Relaxed structures: CdBiO2Cl

A uniaxial stress strained CdBiO2Cl along [001]. Positive strain is tensile. The atoms and the rest of the lattice relaxed, so that the only stress is the imposed one.

CdBiO2Cl (P21/m), -1% uniaxial strain along [001], relaxed in PBE+D3(BJ) (VASP):
{"group": "P2_1/m", "cell": {"a": 6.109, "b": 4.217, "c": 7.529, "beta": 100.51}, "sites": [["Bi", "2e", 0.1937, 0.25, 0.405], ["Cd", "2e", 0.1599, 0.25, 0.9033], ["Cl", "2e", 0.4628, 0.75, 0.1912], ["O", "2e", 0.014, 0.75, 0.8545], ["O", "2e", 0.0505, 0.75, 0.41]]}

CdBiO2Cl (P21/m), -0.5% uniaxial strain along [001], relaxed in PBE+D3(BJ) (VASP):
{"group": "P2_1/m", "cell": {"a": 6.1, "b": 4.208, "c": 7.567, "beta": 100.65}, "sites": [["Bi", "2e", 0.1937, 0.25, 0.4049], ["Cd", "2e", 0.1602, 0.25, 0.9039], ["Cl", "2e", 0.4625, 0.75, 0.191], ["O", "2e", 0.0132, 0.75, 0.8544], ["O", "2e", 0.0495, 0.75, 0.4098]]}

CdBiO2Cl (P21/m), +0.5% uniaxial strain along [001], relaxed in PBE+D3(BJ) (VASP):
{"group": "P2_1/m", "cell": {"a": 6.084, "b": 4.189, "c": 7.643, "beta": 100.9}, "sites": [["Bi", "2e", 0.1936, 0.25, 0.4046], ["Cd", "2e", 0.1609, 0.25, 0.9051], ["Cl", "2e", 0.462, 0.75, 0.1907], ["O", "2e", 0.0118, 0.75, 0.8542], ["O", "2e", 0.0473, 0.75, 0.4092]]}

CdBiO2Cl (P21/m), +1% uniaxial strain along [001], relaxed in PBE+D3(BJ) (VASP):
{"group": "P2_1/m", "cell": {"a": 6.077, "b": 4.179, "c": 7.681, "beta": 101.03}, "sites": [["Bi", "2e", 0.1935, 0.25, 0.4044], ["Cd", "2e", 0.1613, 0.25, 0.9058], ["Cl", "2e", 0.4618, 0.75, 0.1905], ["O", "2e", 0.0112, 0.75, 0.8542], ["O", "2e", 0.0462, 0.75, 0.4089]]}

CdBiO2Cl (P21/m), +1% uniaxial strain along [001], other dimensions held, relaxed in PBE+D3(BJ) (VASP):
{"group": "P2_1/m", "cell": {"a": 6.094, "b": 4.198, "c": 7.681, "beta": 100.88}, "sites": [["Bi", "2e", 0.1924, 0.25, 0.4041], ["Cd", "2e", 0.1601, 0.25, 0.905], ["Cl", "2e", 0.4635, 0.75, 0.1915], ["O", "2e", 0.0114, 0.75, 0.8544], ["O", "2e", 0.0468, 0.75, 0.4091]]}
